Relaxed structures: PtPdSi2

Films of PtPdSi2 with (100) faces were cut to different thicknesses. Each has the bulk's composition, and bare surfaces. Indices refer to the conventional cell of the ordered crystal (Pmn21). The in-plane lattice was held at the bulk's, and all atoms relaxed.

The (100) surface of PtPdSi2 (Pmn21), 7.1 Å film, relaxed in PBE (VASP):
16
Lattice="5.6345 0 0 0 6.0665 0 0 0 18.3346" pbc="T T F"
Si 0.417 3.4 6.618
Si 3.198 5.703 6.552
Pt 1.363 1.182 6.698
Pd 4.169 1.843 6.66
Si 5.286 0.459 8.243
Pt 4.223 4.243 8.204
Si 2.436 2.566 8.28
Pd 1.414 4.87 8.347
Pd 4.22 1.836 9.987
Pt 1.412 1.21 10.131
Si 0.348 3.492 10.092
Si 3.199 5.599 10.055
Pt 4.271 4.216 11.637
Si 5.218 0.366 11.717
Pd 1.466 4.877 11.675
Si 2.437 2.67 11.782
